HfNi2Ge (P63/mmc)

This crystal was modelled from ZrNi2Ge (P63/mmc) by replacing Zr by Hf.

How was it computed?
We optimised the atoms and lattice with plane-wave r2SCAN in our DFT code, keeping the symmetry. For comparison we relaxed it with PBEsol (our DFT code).

Computing times, on virtual CPUs of a shared AMD EPYC server
Method | k-points | One run
r2SCAN (our DFT code) | 11×11×5 | 49 s on 1 CPU
PBEsol (our DFT code) | 11×11×5 | 30 s on 1 CPU
LAK (VASP) | 11×11×5 | not given
HSE06 (our DFT code) | 9×9×4 | 36 s on 8 CPUs
One run is the wall time to compute the 8-atom cell from scratch, at fixed geometry with those k-points, plus any analysis of its bands, orbitals and charges, which differs between methods.

The properties listed below are for a state with no moment on Ni. The resistivity is only the part that phonons cause in a perfect, ordered crystal, by the Boltzmann equation with harmonic phonons and no thermal expansion. In tests, half of 74 compounds measured 1.1 to 2 times r2SCAN's value, or 1.2 to 2.1 times PBEsol's, in part from their defects. A quarter measured more, carbides often several times as much, and a few about a third less than was computed. Spin-orbit coupling is left out, and can matter with Hf: in tests with Ta, W, Re, Ir and Pt, leaving it out put the resistivity 4 to 36% low. The mean over directions is the inverse of the mean conductivity, and is near a polycrystal's value.

Where are the atoms?
data_HfNi2Ge
_symmetry_space_group_name_H-M 'P63/mmc'
_symmetry_Int_Tables_number 194
_cell_length_a 4.012
_cell_length_b 4.012
_cell_length_c 8.03
_cell_angle_alpha 90
_cell_angle_beta 90
_cell_angle_gamma 120
loop_
_atom_site_label
_atom_site_fract_x
_atom_site_fract_y
_atom_site_fract_z
Ni1 0.6667 0.3333 0.0859
Ge1 0 0 0
Hf1 0.3333 0.6667 0.25

What is known of its stability?
At 0 K, r2SCAN finds no imaginary vibration in a supercell of 256 atoms.

What does the calculation predict?
Formation energy (eV/atom): r2SCAN gives −0.624, PBEsol gives −0.669
Volume per atom (Å³): r2SCAN gives 13.99, PBEsol gives 13.84
Resistivity from phonons at 300 K (mean over directions), in μΩ cm: r2SCAN gives 28.7, PBEsol gives 27.1
Bulk modulus (GPa): PBEsol gives 186

It has no band gap in r2SCAN, and the states at the Fermi level are mainly Ni d and Hf d. It has none in HSE06 either.